Relaxed structures: Bi3InS3Se3

In Bi3InS3Se3, every Bi atom was replaced by Sc, As, Y or Sb. Each began in the structure of Bi3InS3Se3, and the atoms and the lattice relaxed within its symmetry.

Y3InS3Se3 (R3m), held on the lattice of Bi3InS3Se3, relaxed in PBE+D3(BJ) (VASP):
{"group": "R3m", "cell": {"a": 4.035, "c": 55.347}, "sites": [["In", "3a", 0, 0, 0.1994], ["S", "3a", 0, 0, 0.3884], ["S", "3a", 0, 0, 0.5007], ["S", "3a", 0, 0, 0.6103], ["Se", "3a", 0, 0, 0.1101], ["Se", "3a", 0, 0, 0.8895], ["Se", "3a", 0, 0, 0.9993], ["Y", "3a", 0, 0, 0.2989], ["Y", "3a", 0, 0, 0.7005], ["Y", "3a", 0, 0, 0.8028]]}
